Relaxed structures: CsKCd2Sb2

In CsKCd2Sb2, one Cd atom in 8 was replaced by Ag or In. All runs used one cell of 24 atoms, in which the atoms and the lattice relaxed.

CsKCd2Sb2 (P-3m1), relaxed in r2SCAN+D4 (our DFT code):
{"group": "P-3m1", "cell": {"a": 4.84, "c": 10.927}, "sites": [["Cd", "2d", "1/3", "2/3", 0.7231], ["Cs", "1a", 0, 0, 0], ["K", "1b", 0, 0, 0.5], ["Sb", "2d", "1/3", "2/3", 0.268]]}

CsKCd2Sb2 (P-3m1), relaxed in CAM-B3LYP (our DFT code):
{"group": "P-3m1", "cell": {"a": 4.842, "c": 11.333}, "sites": [["Cd", "2d", "1/3", "2/3", 0.2732], ["Cs", "1a", 0, 0, 0], ["K", "1b", 0, 0, 0.5], ["Sb", "2d", "1/3", "2/3", 0.7327]]}

Ag substituting for Cd in CsKCd2Sb2 (P-3m1), 1 in 8, spin-polarized, relaxed in r2SCAN (our DFT code):
{"group": "P3m1", "cell": {"a": 9.644, "c": 11.155}, "sites": [["Ag", "1a", 0, 0, 0.2713], ["Cd", "1c", "2/3", "1/3", 0.7228], ["Cd", "3d", 0.0039, 0.5019, 0.2742], ["Cd", "3d", 0.1667, 0.3334, 0.7247], ["Cs", "1b", "1/3", "2/3", 0.0011], ["Cs", "3d", 0.3298, 0.1649, 0.0041], ["K", "1b", "1/3", "2/3", 0.4988], ["K", "3d", 0.3258, 0.1629, 0.4958], ["Sb", "1a", 0, 0, 0.7366], ["Sb", "1c", "2/3", "1/3", 0.2691], ["Sb", "3d", 0.164, 0.3279, 0.2677], ["Sb", "3d", 0.5001, 0.0003, 0.7336]]}

Ag substituting for Cd in CsKCd2Sb2 (P-3m1), 1 in 8, spin-polarized, relaxed in PBEsol (our DFT code):
{"group": "P3m1", "cell": {"a": 9.547, "c": 10.984}, "sites": [["Ag", "1a", 0, 0, 0.2702], ["Cd", "1c", "2/3", "1/3", 0.7211], ["Cd", "3d", 0.0043, 0.5022, 0.2731], ["Cd", "3d", 0.1667, 0.3335, 0.7234], ["Cs", "1b", "1/3", "2/3", 0.0023], ["Cs", "3d", 0.3298, 0.1649, 0.0051], ["K", "1b", "1/3", "2/3", 0.4976], ["K", "3d", 0.3258, 0.1629, 0.4947], ["Sb", "1a", 0, 0, 0.7402], ["Sb", "1c", "2/3", "1/3", 0.268], ["Sb", "3d", 0.1634, 0.3268, 0.2663], ["Sb", "3d", 0.5002, 0.0003, 0.7376]]}

Ag substituting for Cd in CsKCd2Sb2 (P-3m1), 1 in 8, spin-polarized, relaxed in r2SCAN+D4 (our DFT code):
{"group": "P3m1", "cell": {"a": 9.621, "c": 11.009}, "sites": [["Ag", "1a", 0, 0, 0.2722], ["Cd", "1c", "2/3", "1/3", 0.7204], ["Cd", "3d", 0.0038, 0.5019, 0.2757], ["Cd", "3d", 0.1667, 0.3335, 0.7229], ["Cs", "1b", "1/3", "2/3", 0.0009], ["Cs", "3d", 0.3302, 0.1651, 0.0039], ["K", "1b", "1/3", "2/3", 0.4988], ["K", "3d", 0.3256, 0.1628, 0.496], ["Sb", "1a", 0, 0, 0.7364], ["Sb", "1c", "2/3", "1/3", 0.2711], ["Sb", "3d", 0.164, 0.328, 0.2685], ["Sb", "3d", 0.5002, 0.0003, 0.7331]]}

Ag substituting for Cd in CsKCd2Sb2 (P-3m1), 1 in 8, spin-polarized, relaxed in HSE06 (VASP):
{"group": "P3m1", "cell": {"a": 9.658, "c": 11.239}, "sites": [["Ag", "1a", 0, 0, 0.2706], ["Cd", "1c", "2/3", "1/3", 0.725], ["Cd", "3d", 0.0038, 0.5019, 0.2732], ["Cd", "3d", 0.1667, 0.3335, 0.7271], ["Cs", "1b", "1/3", "2/3", 0.9991], ["Cs", "3d", 0.3301, 0.165, 0.0017], ["K", "1b", "1/3", "2/3", 0.5009], ["K", "3d", 0.3257, 0.1628, 0.498], ["Sb", "1a", 0, 0, 0.7368], ["Sb", "1c", "2/3", "1/3", 0.2676], ["Sb", "3d", 0.1639, 0.3278, 0.2659], ["Sb", "3d", 0.5001, 0.0003, 0.734]]}

In substituting for Cd in CsKCd2Sb2 (P-3m1), 1 in 8, spin-polarized, relaxed in r2SCAN (our DFT code):
{"group": "P3m1", "cell": {"a": 9.759, "c": 11.098}, "sites": [["Cd", "1c", "2/3", "1/3", 0.7291], ["Cd", "3d", 0.1666, 0.3332, 0.7249], ["Cd", "3d", 0.5008, 0.0016, 0.2739], ["Cs", "1b", "1/3", "2/3", 0.9923], ["Cs", "3d", 0.331, 0.1655, 0.9969], ["In", "1a", 0, 0, 0.3105], ["K", "1b", "1/3", "2/3", 0.5003], ["K", "3d", 0.341, 0.1705, 0.5055], ["Sb", "1a", 0, 0, 0.7262], ["Sb", "1c", "2/3", "1/3", 0.2646], ["Sb", "3d", 0.0002, 0.5001, 0.7308], ["Sb", "3d", 0.1674, 0.3349, 0.2603]]}

In substituting for Cd in CsKCd2Sb2 (P-3m1), 1 in 8, spin-polarized, relaxed in PBEsol (our DFT code):
{"group": "P3m1", "cell": {"a": 9.671, "c": 10.848}, "sites": [["Cd", "1c", "2/3", "1/3", 0.733], ["Cd", "3d", 0.1667, 0.3333, 0.7238], ["Cd", "3d", 0.5004, 0.0008, 0.2743], ["Cs", "1b", "1/3", "2/3", 0.9937], ["Cs", "3d", 0.3281, 0.1641, 0.9978], ["In", "1a", 0, 0, 0.3197], ["K", "1b", "1/3", "2/3", 0.4989], ["K", "3d", 0.3472, 0.1736, 0.5048], ["Sb", "1a", 0, 0, 0.7129], ["Sb", "1c", "2/3", "1/3", 0.259], ["Sb", "3d", 0.0003, 0.5001, 0.7345], ["Sb", "3d", 0.167, 0.334, 0.2591]]}

In substituting for Cd in CsKCd2Sb2 (P-3m1), 1 in 8, spin-polarized, relaxed in r2SCAN+D4 (our DFT code):
{"group": "P3m1", "cell": {"a": 9.738, "c": 10.932}, "sites": [["Cd", "1c", "2/3", "1/3", 0.7286], ["Cd", "3d", 0.1667, 0.3333, 0.723], ["Cd", "3d", 0.5006, 0.0013, 0.2758], ["Cs", "1b", "1/3", "2/3", 0.993], ["Cs", "3d", 0.33, 0.165, 0.9971], ["In", "1a", 0, 0, 0.3152], ["K", "1b", "1/3", "2/3", 0.4998], ["K", "3d", 0.3427, 0.1713, 0.505], ["Sb", "1a", 0, 0, 0.722], ["Sb", "1c", "2/3", "1/3", 0.2641], ["Sb", "3d", 0.0002, 0.5001, 0.7303], ["Sb", "3d", 0.1673, 0.3346, 0.2612]]}

In substituting for Cd in CsKCd2Sb2 (P-3m1), 1 in 8, spin-polarized, relaxed in HSE06 (VASP):
{"group": "P3m1", "cell": {"a": 9.76, "c": 11.219}, "sites": [["Cd", "1c", "2/3", "1/3", 0.7308], ["Cd", "3d", 0.1665, 0.333, 0.7259], ["Cd", "3d", 0.5005, 0.0011, 0.2703], ["Cs", "1b", "1/3", "2/3", 0.9914], ["Cs", "3d", 0.3309, 0.1655, 0.9983], ["In", "1a", 0, 0, 0.3103], ["K", "1b", "1/3", "2/3", 0.4986], ["K", "3d", 0.3421, 0.1711, 0.5049], ["Sb", "1a", 0, 0, 0.7277], ["Sb", "1c", "2/3", "1/3", 0.265], ["Sb", "3d", 0, 0.5, 0.7324], ["Sb", "3d", 0.1673, 0.3347, 0.2604]]}
